Relaxed structures: In4Te2SeS

In In4Te2SeS, one Se atom in 4 was replaced by Br, Sb or Bi. All runs used one cell of 32 atoms, in which the atoms and the lattice relaxed.

In4Te2SeS (P3m1), relaxed in PBE+D3(BJ):
{"group": "P3m1", "cell": {"a": 4.153, "c": 16.923}, "sites": [["In", "1a", 0, 0, 0.662], ["In", "1a", 0, 0, 0.828], ["In", "1c", "2/3", "1/3", 0.17], ["In", "1c", "2/3", "1/3", 0.3341], ["S", "1c", "2/3", "1/3", 0.6022], ["Se", "1c", "2/3", "1/3", 0.9], ["Te", "1a", 0, 0, 0.0821], ["Te", "1a", 0, 0, 0.4217]]}

Br substituting for Se in In4Te2SeS (P3m1), 1 in 4, relaxed in PBE+D3(BJ):
{"group": "P3m1", "cell": {"a": 8.37, "c": 16.886}, "sites": [["Br", "1a", 0, 0, 0.8903], ["In", "1a", 0, 0, 0.172], ["In", "1a", 0, 0, 0.337], ["In", "1c", "2/3", "1/3", 0.6618], ["In", "1c", "2/3", "1/3", 0.8293], ["In", "3d", 0, 0.5, 0.336], ["In", "3d", 0.0006, 0.5003, 0.171], ["In", "3d", 0.1682, 0.3364, 0.6564], ["In", "3d", 0.1825, 0.3649, 0.8238], ["S", "1a", 0, 0, 0.6044], ["S", "3d", 0.5017, 0.0034, 0.6009], ["Se", "3d", 0.501, 0.002, 0.9042], ["Te", "1c", "2/3", "1/3", 0.0839], ["Te", "1c", "2/3", "1/3", 0.4228], ["Te", "3d", 0.1662, 0.3324, 0.0838], ["Te", "3d", 0.167, 0.3341, 0.4234]]}

Sb substituting for Se in In4Te2SeS (P3m1), 1 in 4, spin-polarized, relaxed in PBE+D3(BJ):
{"group": "P3m1", "cell": {"a": 8.366, "c": 16.792}, "sites": [["In", "1a", 0, 0, 0.1712], ["In", "1a", 0, 0, 0.3364], ["In", "1c", "2/3", "1/3", 0.6602], ["In", "1c", "2/3", "1/3", 0.8277], ["In", "3d", 0.164, 0.328, 0.8288], ["In", "3d", 0.1671, 0.3343, 0.6607], ["In", "3d", 0.5002, 0.0004, 0.3353], ["In", "3d", 0.5007, 0.0013, 0.1693], ["S", "1a", 0, 0, 0.6005], ["S", "3d", 0.5008, 0.0016, 0.5997], ["Sb", "1a", 0, 0, 0.9158], ["Se", "3d", 0.0016, 0.5008, 0.8962], ["Te", "1c", "2/3", "1/3", 0.0808], ["Te", "1c", "2/3", "1/3", 0.4227], ["Te", "3d", 0.166, 0.3321, 0.0823], ["Te", "3d", 0.1671, 0.3342, 0.4226]]}

Bi substituting for Se in In4Te2SeS (P3m1), 1 in 4, relaxed in PBE+D3(BJ):
{"group": "P3m1", "cell": {"a": 8.378, "c": 16.85}, "sites": [["Bi", "1a", 0, 0, 0.9203], ["In", "1a", 0, 0, 0.1726], ["In", "1a", 0, 0, 0.3373], ["In", "1c", "2/3", "1/3", 0.6597], ["In", "1c", "2/3", "1/3", 0.8268], ["In", "3d", 0.1647, 0.3294, 0.8271], ["In", "3d", 0.1673, 0.3345, 0.6595], ["In", "3d", 0.5005, 0.001, 0.3358], ["In", "3d", 0.5015, 0.0031, 0.1703], ["S", "1a", 0, 0, 0.5999], ["S", "3d", 0.5011, 0.0022, 0.599], ["Se", "3d", 0.0017, 0.5008, 0.8947], ["Te", "1c", "2/3", "1/3", 0.081], ["Te", "1c", "2/3", "1/3", 0.4231], ["Te", "3d", 0.1663, 0.3326, 0.0841], ["Te", "3d", 0.1673, 0.3346, 0.4224]]}
